Relaxed structures: AgReO4

Films of AgReO4 with (001) faces were cut to different thicknesses. Each has the bulk's composition, and bare surfaces. The in-plane lattice was held at the bulk's, and all atoms relaxed.

The (001) surface of AgReO4 (I41/a), 5.7 Å film, relaxed in r2SCAN (VASP):
12
Lattice="5.3597 0 0 0 5.3597 0 0 0 17.8188" pbc="T T F"
O 1.135 1.825 6.439
O 4.224 3.534 6.439
Re 0 2.68 7.428
Ag 2.68 0 7.622
O 4.476 1.463 8.362
O 0.884 3.897 8.362
O 1.796 1.463 9.456
O 3.564 3.897 9.456
Ag 0 0 10.197
Re 2.68 2.68 10.39
O 3.815 1.825 11.38
O 1.545 3.534 11.38

The (001) surface of AgReO4 (I41/a), 5.7 Å film, relaxed in PBEsol (Quantum ESPRESSO):
12
Lattice="5.3403 0 0 0 5.3403 0 0 0 17.8188" pbc="T T F"
O 1.11 1.807 6.472
O 4.231 3.533 6.472
Re 0 2.67 7.461
Ag 2.67 0 7.686
O 4.433 1.464 8.377
O 0.908 3.876 8.377
O 1.763 1.464 9.442
O 3.578 3.876 9.442
Ag 0 0 10.133
Re 2.67 2.67 10.358
O 3.78 1.807 11.347
O 1.561 3.533 11.347

The (001) surface of AgReO4 (I41/a), 8.5 Å film, relaxed in r2SCAN (VASP):
18
Lattice="5.3597 0 0 0 5.3597 0 0 0 20.6489" pbc="T T F"
O 1.16 1.856 6.414
O 4.199 3.504 6.414
Re 0 2.68 7.404
Ag 2.68 0 7.544
O 4.524 1.445 8.353
O 0.836 3.915 8.353
O 1.872 1.465 9.354
O 3.488 3.895 9.354
Ag 0 0 10.324
Re 2.68 2.68 10.324
O 3.895 1.872 11.295
O 1.465 3.488 11.295
O 1.445 0.836 12.296
O 3.915 4.524 12.296
Ag 0 2.68 13.104
Re 2.68 0 13.245
O 3.504 1.16 14.235
O 1.856 4.199 14.235

The (001) surface of AgReO4 (I41/a), 8.5 Å film, relaxed in PBEsol (Quantum ESPRESSO):
18
Lattice="5.3403 0 0 0 5.3403 0 0 0 20.6489" pbc="T T F"
O 1.143 1.847 6.482
O 4.197 3.494 6.482
Re 0 2.67 7.471
Ag 2.67 0 7.628
O 4.495 1.439 8.405
O 0.845 3.902 8.405
O 1.85 1.471 9.359
O 3.49 3.869 9.359
Ag 0 0 10.324
Re 2.67 2.67 10.324
O 3.869 1.85 11.29
O 1.471 3.49 11.29
O 1.439 0.845 12.244
O 3.902 4.495 12.244
Ag 0 2.67 13.021
Re 2.67 0 13.178
O 3.494 1.143 14.167
O 1.847 4.197 14.167

The (001) surface of AgReO4 (I41/a), 11.3 Å film, relaxed in r2SCAN (VASP):
24
Lattice="5.3597 0 0 0 5.3597 0 0 0 23.4791" pbc="T T F"
O 1.162 1.855 6.367
O 4.197 3.505 6.367
Re 0 2.68 7.354
Ag 2.68 0 7.469
O 4.528 1.448 8.307
O 0.832 3.912 8.307
O 1.895 1.449 9.312
O 3.464 3.91 9.312
Ag 0 0 10.258
Re 2.68 2.68 10.284
O 3.91 1.916 11.267
O 1.45 3.444 11.267
O 1.45 0.764 12.212
O 3.91 4.596 12.212
Re 2.68 0 13.195
Ag 0 2.68 13.222
O 3.464 1.23 14.167
O 1.895 4.129 14.167
O 0.832 1.232 15.172
O 4.528 4.127 15.172
Ag 2.68 2.68 16.01
Re 0 0 16.125
O 4.197 0.825 17.112
O 1.162 4.534 17.112

The (001) surface of AgReO4 (I41/a), 11.3 Å film, relaxed in PBEsol (Quantum ESPRESSO):
24
Lattice="5.3403 0 0 0 5.3403 0 0 0 23.4791" pbc="T T F"
O 1.147 1.848 6.477
O 4.194 3.492 6.477
Re 0 2.67 7.464
Ag 2.67 0 7.616
O 4.503 1.441 8.405
O 0.838 3.899 8.405
O 1.877 1.454 9.358
O 3.463 3.886 9.358
Ag 0 0 10.294
Re 2.67 2.67 10.326
O 3.889 1.902 11.305
O 1.451 3.438 11.305
O 1.451 0.768 12.174
O 3.889 4.573 12.174
Re 2.67 0 13.153
Ag 0 2.67 13.185
O 3.463 1.216 14.121
O 1.877 4.124 14.121
O 0.838 1.229 15.074
O 4.503 4.111 15.074
Ag 2.67 2.67 15.864
Re 0 0 16.015
O 4.194 0.822 17.002
O 1.147 4.518 17.002
